Relaxed structures from a DFT study of 3C-SiC (F-43m) with N on 3.7% of the Si sites (1.8×10²¹ cm⁻³); periodic array of neutral dopants, at the undoped r2SCAN lattice

They can include metastable forms, forms that only their symmetry keeps from distorting, and reference structures, such as a clean host or a free molecule. Many lattices were held, and may come from another functional.

A doped cell (Si26C27N, net moment 1 μB), relaxed in r2SCAN on the undoped crystal's lattice:
{"group": "R3m", "cell": {"a": 9.242, "c": 22.638}, "sites": [["C", "3a", 0, 0, 0.093], ["C", "3a", 0, 0, 0.4169], ["C", "3a", 0, 0, 0.7491], ["C", "9b", 0.0985, 0.1969, 0.9713], ["C", "9b", 0.1108, 0.5554, 0.9728], ["C", "9b", 0.1109, 0.2219, 0.6383], ["C", "9b", 0.221, 0.4421, 0.863], ["C", "9b", 0.222, 0.444, 0.1943], ["C", "9b", 0.222, 0.4441, 0.5263], ["C", "18c", 0.0014, 0.3343, 0.7499], ["N", "3a", 0, 0, 0.9864], ["Si", "3a", 0, 0, 0.3337], ["Si", "3a", 0, 0, 0.6661], ["Si", "9b", 0.1092, 0.2184, 0.8879], ["Si", "9b", 0.1107, 0.5554, 0.2216], ["Si", "9b", 0.111, 0.5555, 0.8895], ["Si", "9b", 0.2216, 0.1108, 0.1123], ["Si", "9b", 0.2219, 0.4438, 0.1109], ["Si", "9b", 0.2221, 0.4442, 0.4434], ["Si", "18c", 0.007, 0.3375, 0.667]]}

A doped cell (Si26C27N), relaxed in r2SCAN on the undoped crystal's lattice:
{"group": "F-43m", "cell": {"a": 13.07}, "sites": [["C", "4c", 0.25, 0.25, 0.25], ["C", "16e", 0.0788, 0.0788, 0.9212], ["C", "16e", 0.0833, 0.0833, 0.5833], ["C", "24g", 0.0833, 0.25, 0.75], ["C", "48h", 0.0835, 0.0835, 0.2503], ["N", "4a", 0, 0, 0], ["Si", "16e", 0.1666, 0.1666, 0.6666], ["Si", "16e", 0.1667, 0.1667, 0.3333], ["Si", "24f", 0, 0, 0.3334], ["Si", "48h", 0.0015, 0.1655, 0.1655]]}
